Al4Ga3B3P8As2 (Cm)

Al4Ga3B3P8As2 was built from In2Ga3P4As (R3m; itself made from GaP by substitution) by replacing In by Al, then replacing 50% of the Ga by B in an ordered pattern.

VASP relaxed the cell in r2SCAN, with PBE PAW potentials (B, Al, P, Ga_d, As), a 520 eV cutoff, Gaussian smearing of 0.1 eV. That geometry also served for the hybrid HSE06 (VASP).

Computing times, on virtual CPUs of a shared Intel Xeon server
Method | k-points | One run
r2SCAN (VASP) | 9×5×9 | 7.6 min on 16 CPUs
HSE06 (VASP) | 5×3×5 | 2.5 h on 16 CPUs
One run is the wall time to compute the 20-atom cell from scratch, at fixed geometry with those k-points, plus any analysis of its bands, orbitals and charges, which differs between methods.

The formation energy's elemental references include orthorhombic P.

The crystal is monoclinic (Cm). Its primitive cell in POSCAR format:
Al4Ga3B3P8As2
1.0
1.8364 3.1808 0
5.5794 -3.2213 -0.0618
0.1144 2.0545 -15.1665
P Ga B As Al
8 3 3 2 4
Direct
0.9213 0.0183 0.1573
0.4255 0.5304 0.149
0.8158 0.6825 0.3685
0.3177 0.248 0.3646
0.2201 0.9525 0.5597
0.7267 0.3906 0.5465
0.6342 0.1049 0.7315
0.1253 0.6571 0.7493
0.2955 0.8964 0.4089
0.2015 0.5973 0.5969
0.1066 0.3008 0.7868
0.7933 0.3882 0.4134
0.7003 0.1009 0.5994
0.6085 0.8154 0.7829
0.0279 0.3233 0.9441
0.5381 0.8354 0.9238
0.9997 0.9934 0.0006
0.5025 0.5167 0.995
0.8933 0.6901 0.2134
0.3958 0.208 0.2083

Band gap (eV): r2SCAN gives 0.82, HSE06 gives 1.26
Formation energy (eV/atom): r2SCAN gives −0.365
Volume per atom (Å³): r2SCAN gives 17.95
Harmonic-mean electron mass (m_e): r2SCAN gives 0.368

In r2SCAN the gap is indirect; the valence edge is mainly As p. PBEsol in the program VASP disagrees on the band gap, giving 0.28 eV. Local-orbital PBEsol in the program SIESTA disagrees on the band gap, giving 0.47 eV.

At 0 K, the machine-learned potential MACE-MPA-0 finds no imaginary vibration in a supercell of 80 atoms. Its r2SCAN energy of mixing from Al2Ga3P4As and Al2B3P4As in the R3m structure is +48 meV/atom.